Relaxed structures: Mo3S3Se2Te

In Mo3S3Se2Te, every Mo atom was replaced by Ti, Sn or Re. Each began in the structure of Mo3S3Se2Te, and the atoms and the lattice relaxed within its symmetry.

Mo3S3Se2Te (P3m1), relaxed in rVV10 (our DFT code):
{"group": "P3m1", "cell": {"a": 3.328, "c": 19.329}, "sites": [["Mo", "1a", 0, 0, 0.6646], ["Mo", "1b", "1/3", "2/3", 0.3401], ["Mo", "1c", "2/3", "1/3", 0.9878], ["S", "1a", 0, 0, 0.2605], ["S", "1a", 0, 0, 0.4199], ["S", "1b", "1/3", "2/3", 0.9099], ["Se", "1c", "2/3", "1/3", 0.5769], ["Se", "1c", "2/3", "1/3", 0.7523], ["Te", "1b", "1/3", "2/3", 0.089]]}

Mo3S3Se2Te (P3m1), relaxed in LDA (VASP):
{"group": "P3m1", "cell": {"a": 3.23, "c": 18.785}, "sites": [["Mo", "1a", 0, 0, 0.6639], ["Mo", "1b", "1/3", "2/3", 0.3412], ["Mo", "1c", "2/3", "1/3", 0.9873], ["S", "1a", 0, 0, 0.2604], ["S", "1a", 0, 0, 0.4223], ["S", "1b", "1/3", "2/3", 0.9081], ["Se", "1c", "2/3", "1/3", 0.5752], ["Se", "1c", "2/3", "1/3", 0.7528], ["Te", "1b", "1/3", "2/3", 0.0899]]}

Ti3S3Se2Te (P3m1), relaxed in rVV10 (our DFT code):
{"group": "P3m1", "cell": {"a": 3.486, "c": 18.916}, "sites": [["S", "1a", 0, 0, 0.2607], ["S", "1a", 0, 0, 0.4178], ["S", "1b", "1/3", "2/3", 0.9146], ["Se", "1c", "2/3", "1/3", 0.5774], ["Se", "1c", "2/3", "1/3", 0.7503], ["Te", "1b", "1/3", "2/3", 0.0914], ["Ti", "1a", 0, 0, 0.6639], ["Ti", "1b", "1/3", "2/3", 0.3401], ["Ti", "1c", "2/3", "1/3", 0.9849]]}

Ti3S3Se2Te (P3m1), relaxed in LDA (VASP):
{"group": "P3m1", "cell": {"a": 3.363, "c": 18.103}, "sites": [["S", "1a", 0, 0, 0.2583], ["S", "1a", 0, 0, 0.4199], ["S", "1b", "1/3", "2/3", 0.9121], ["Se", "1c", "2/3", "1/3", 0.5734], ["Se", "1c", "2/3", "1/3", 0.7514], ["Te", "1b", "1/3", "2/3", 0.0964], ["Ti", "1a", 0, 0, 0.6628], ["Ti", "1b", "1/3", "2/3", 0.3403], ["Ti", "1c", "2/3", "1/3", 0.9862]]}

Ti3S3Se2Te (P3m1), relaxed in r2SCAN+D3(BJ) (VASP):
{"group": "P3m1", "cell": {"a": 3.441, "c": 18.866}, "sites": [["S", "1a", 0, 0, 0.2618], ["S", "1a", 0, 0, 0.4177], ["S", "1b", "1/3", "2/3", 0.9145], ["Se", "1c", "2/3", "1/3", 0.5789], ["Se", "1c", "2/3", "1/3", 0.7495], ["Te", "1b", "1/3", "2/3", 0.0891], ["Ti", "1a", 0, 0, 0.6643], ["Ti", "1b", "1/3", "2/3", 0.3404], ["Ti", "1c", "2/3", "1/3", 0.9849]]}

Sn3S3Se2Te (P3m1), unstable to distortion according to a learned potential, relaxed in rVV10 (our DFT code):
{"group": "P3m1", "cell": {"a": 3.783, "c": 18.752}, "sites": [["S", "1a", 0, 0, 0.2604], ["S", "1a", 0, 0, 0.4372], ["S", "1b", "1/3", "2/3", 0.8948], ["Se", "1c", "2/3", "1/3", 0.5571], ["Se", "1c", "2/3", "1/3", 0.7461], ["Sn", "1a", 0, 0, 0.6541], ["Sn", "1b", "1/3", "2/3", 0.3507], ["Sn", "1c", "2/3", "1/3", 0.9753], ["Te", "1b", "1/3", "2/3", 0.1253]]}

Sn3S3Se2Te (P3m1), unstable to distortion according to a learned potential, relaxed in LDA (VASP):
{"group": "P3m1", "cell": {"a": 3.644, "c": 17.96}, "sites": [["S", "1a", 0, 0, 0.257], ["S", "1a", 0, 0, 0.4391], ["S", "1b", "1/3", "2/3", 0.8947], ["Se", "1c", "2/3", "1/3", 0.5548], ["Se", "1c", "2/3", "1/3", 0.749], ["Sn", "1a", 0, 0, 0.6548], ["Sn", "1b", "1/3", "2/3", 0.3497], ["Sn", "1c", "2/3", "1/3", 0.9795], ["Te", "1b", "1/3", "2/3", 0.1223]]}

Sn3S3Se2Te (P3m1), unstable to distortion according to a learned potential, relaxed in r2SCAN+D3(BJ) (VASP):
{"group": "P3m1", "cell": {"a": 3.665, "c": 19.233}, "sites": [["S", "1a", 0, 0, 0.2642], ["S", "1a", 0, 0, 0.4303], ["S", "1b", "1/3", "2/3", 0.9016], ["Se", "1c", "2/3", "1/3", 0.5693], ["Se", "1c", "2/3", "1/3", 0.7476], ["Sn", "1a", 0, 0, 0.6587], ["Sn", "1b", "1/3", "2/3", 0.3474], ["Sn", "1c", "2/3", "1/3", 0.9807], ["Te", "1b", "1/3", "2/3", 0.1012]]}

Re3S3Se2Te (P3m1), spin-polarized, unstable to distortion according to a learned potential, relaxed in rVV10 (our DFT code):
{"group": "P3m1", "cell": {"a": 3.35, "c": 19.048}, "sites": [["Re", "1a", 0, 0, 0.6641], ["Re", "1b", "1/3", "2/3", 0.3421], ["Re", "1c", "2/3", "1/3", 0.9829], ["S", "1a", 0, 0, 0.2649], ["S", "1a", 0, 0, 0.4191], ["S", "1b", "1/3", "2/3", 0.9089], ["Se", "1c", "2/3", "1/3", 0.5766], ["Se", "1c", "2/3", "1/3", 0.7513], ["Te", "1b", "1/3", "2/3", 0.0911]]}

Re3S3Se2Te (P3m1), spin-polarized, unstable to distortion according to a learned potential, relaxed in LDA (VASP) (doubtful):
{"group": "P3m1", "cell": {"a": 3.174, "c": 19.102}, "sites": [["Re", "1a", 0, 0, 0.6632], ["Re", "1b", "1/3", "2/3", 0.3418], ["Re", "1c", "2/3", "1/3", 0.9846], ["S", "1a", 0, 0, 0.2625], ["S", "1a", 0, 0, 0.4224], ["S", "1b", "1/3", "2/3", 0.9088], ["Se", "1c", "2/3", "1/3", 0.5713], ["Se", "1c", "2/3", "1/3", 0.752], ["Te", "1b", "1/3", "2/3", 0.0944]]}

Re3S3Se2Te (P3m1), spin-polarized, unstable to distortion according to a learned potential, relaxed in r2SCAN+D3(BJ) (VASP) (doubtful):
{"group": "P3m1", "cell": {"a": 3.293, "c": 18.951}, "sites": [["Re", "1a", 0, 0, 0.664], ["Re", "1b", "1/3", "2/3", 0.3416], ["Re", "1c", "2/3", "1/3", 0.984], ["S", "1a", 0, 0, 0.2644], ["S", "1a", 0, 0, 0.4188], ["S", "1b", "1/3", "2/3", 0.9103], ["Se", "1c", "2/3", "1/3", 0.5775], ["Se", "1c", "2/3", "1/3", 0.7501], ["Te", "1b", "1/3", "2/3", 0.0903]]}

Ti3S3Se2Te (P3m1), held on the lattice of Mo3S3Se2Te, relaxed in rVV10 (our DFT code):
{"group": "P3m1", "cell": {"a": 3.328, "c": 19.33}, "sites": [["S", "1a", 0, 0, 0.2613], ["S", "1a", 0, 0, 0.4187], ["S", "1b", "1/3", "2/3", 0.9112], ["Se", "1c", "2/3", "1/3", 0.5771], ["Se", "1c", "2/3", "1/3", 0.7508], ["Te", "1b", "1/3", "2/3", 0.093], ["Ti", "1a", 0, 0, 0.6638], ["Ti", "1b", "1/3", "2/3", 0.3408], ["Ti", "1c", "2/3", "1/3", 0.9843]]}

Ti3S3Se2Te (P3m1), held on the lattice of Mo3S3Se2Te, relaxed in LDA (VASP):
{"group": "P3m1", "cell": {"a": 3.229, "c": 18.795}, "sites": [["S", "1a", 0, 0, 0.2606], ["S", "1a", 0, 0, 0.4207], ["S", "1b", "1/3", "2/3", 0.9092], ["Se", "1c", "2/3", "1/3", 0.5745], ["Se", "1c", "2/3", "1/3", 0.7514], ["Te", "1b", "1/3", "2/3", 0.0959], ["Ti", "1a", 0, 0, 0.6627], ["Ti", "1b", "1/3", "2/3", 0.3415], ["Ti", "1c", "2/3", "1/3", 0.9845]]}
